Computed properties of Hf2TaNbN4 (Pmm2)

Hf2TaNbN4 was built from Zr2TaNbN4 (Pmm2; itself made from NbN by substitution) by replacing Zr by Hf.

How was it computed?
The geometry is from PBEsol (GPAW, 850 eV cutoff) under symmetry constraints. Values from the machine-learned potential SevenNet-0 and rVV10 (VASP) follow a separate relaxation.

Computing times, on virtual CPUs of a shared Intel Xeon server
Method | k-points | One run
PBEsol (GPAW) | 12×7×7 | 3.2 min on 4 CPUs
rVV10 (VASP) | 12×7×7 | not given
r2SCAN+rVV10 (VASP) | 12×7×7 | not given
SevenNet-0 | n/a | under 1 s on 1 CPU
One run is the wall time to compute the 8-atom cell from scratch, at fixed geometry with those k-points, plus any analysis of its bands, orbitals and charges, which differs between methods.

The density of states is a broadened average over interpolated bands, and can be 20% or more from the value at the Fermi level itself.

Where are the atoms?
The crystal is orthorhombic (Pmm2). Its primitive cell in extended XYZ format, in Å:
8
Lattice="3.0315 0 0 0 5.4634 0 0 0 5.2664" pbc="T T T"
N 0 1.38 0.037
N 0 4.083 0.037
N 1.516 1.357 2.595
N 1.516 4.106 2.595
Hf 1.516 0 4.399
Hf 0 2.732 3.494
Nb 0 0 1.759
Ta 1.516 2.732 0.884

What is known of its stability?
At 0 K, SevenNet-0 finds it unstable, with imaginary vibration at the zone centre (down to 30i cm⁻¹).

What does the calculation predict?
Property | PBEsol | SevenNet-0 | rVV10
Formation energy (eV/atom) | −1.574 | −1.427 | −1.433
Volume per atom (Å³) | 10.90 | 11.29 | 11.47
Density of states at E_F (states/eV per atom) | 0.29 | n/a | 0.31

It has no band gap in PBEsol, and the states at the Fermi level are mainly Hf d, Nb d and Ta d.